Relaxed structures: ZnTe

Shear strain was applied to ZnTe between [110] and [001]. The strain is the decrease of the right angle between them, in hundredths of a radian. Only the atoms relaxed in the strained cells.

ZnTe (F-43m), relaxed in vdW-DF3-opt2 (Quantum ESPRESSO):
{"group": "F-43m", "cell": {"a": 6.115}, "sites": [["Te", "4c", 0.25, 0.25, 0.25], ["Zn", "4a", 0, 0, 0]]}

ZnTe (F-43m), +1.5% shear strain between [110] and [001], relaxed in vdW-DF3-opt2 (Quantum ESPRESSO):
{"group": "Cm", "cell": {"a": 7.436, "b": 4.324, "c": 4.324, "beta": 124.69}, "sites": [["Te", "2a", 0.25, 0.5, 0.2518], ["Zn", "2a", 0, 0, 0.9982]]}

ZnTe (F-43m), +1.5% shear strain between [110] and [001], relaxed in r2SCAN+D3(BJ) (GPAW):
{"group": "Cm", "cell": {"a": 7.362, "b": 4.281, "c": 4.281, "beta": 124.69}, "sites": [["Te", "2a", 0.25, 0.5, 0.2518], ["Zn", "2a", 0, 0, 0.9982]]}

ZnTe (F-43m), +3% shear strain between [110] and [001], relaxed in r2SCAN (our DFT code):
{"group": "Cm", "cell": {"a": 7.382, "b": 4.323, "c": 4.324, "beta": 124.11}, "sites": [["Te", "2a", 0.2499, 0.5, 0.2533], ["Zn", "2a", 0.0001, 0, 0.9967]]}

ZnTe (F-43m), +3% shear strain between [110] and [001], relaxed in PBEsol (VASP):
{"group": "Cm", "cell": {"a": 7.328, "b": 4.291, "c": 4.292, "beta": 124.11}, "sites": [["Te", "2a", 0.2501, 0, 0.7465], ["Zn", "2a", 0.4999, 0.5, 0.0035]]}

ZnTe (F-43m), +3% shear strain between [110] and [001], relaxed in vdW-DF3-opt2 (Quantum ESPRESSO):
{"group": "Cm", "cell": {"a": 7.383, "b": 4.324, "c": 4.324, "beta": 124.11}, "sites": [["Te", "2a", 0.2499, 0.5, 0.2535], ["Zn", "2a", 0.0001, 0, 0.9965]]}

ZnTe (F-43m), +3% shear strain between [110] and [001], relaxed in r2SCAN+D3(BJ) (GPAW):
{"group": "Cm", "cell": {"a": 7.309, "b": 4.281, "c": 4.281, "beta": 124.11}, "sites": [["Te", "2a", 0.2499, 0.5, 0.2535], ["Zn", "2a", 0.0001, 0, 0.9965]]}

ZnTe (F-43m), +4.5% shear strain between [110] and [001], relaxed in r2SCAN (our DFT code):
{"group": "Cm", "cell": {"a": 7.329, "b": 4.323, "c": 4.324, "beta": 123.54}, "sites": [["Te", "2a", 0.2498, 0.5, 0.2549], ["Zn", "2a", 0.0002, 0, 0.9951]]}

ZnTe (F-43m), +4.5% shear strain between [110] and [001], relaxed in PBEsol (VASP):
{"group": "Cm", "cell": {"a": 7.275, "b": 4.291, "c": 4.292, "beta": 123.54}, "sites": [["Te", "2a", 0.2502, 0, 0.7447], ["Zn", "2a", 0.4998, 0.5, 0.0053]]}

ZnTe (F-43m), +4.5% shear strain between [110] and [001], relaxed in vdW-DF3-opt2 (Quantum ESPRESSO):
{"group": "Cm", "cell": {"a": 7.33, "b": 4.324, "c": 4.325, "beta": 123.54}, "sites": [["Te", "2a", 0.2498, 0.5, 0.2552], ["Zn", "2a", 0.0002, 0, 0.9948]]}

ZnTe (F-43m), +4.5% shear strain between [110] and [001], relaxed in r2SCAN+D3(BJ) (GPAW):
{"group": "Cm", "cell": {"a": 7.257, "b": 4.281, "c": 4.282, "beta": 123.54}, "sites": [["Te", "2a", 0.2498, 0.5, 0.2552], ["Zn", "2a", 0.0002, 0, 0.9948]]}
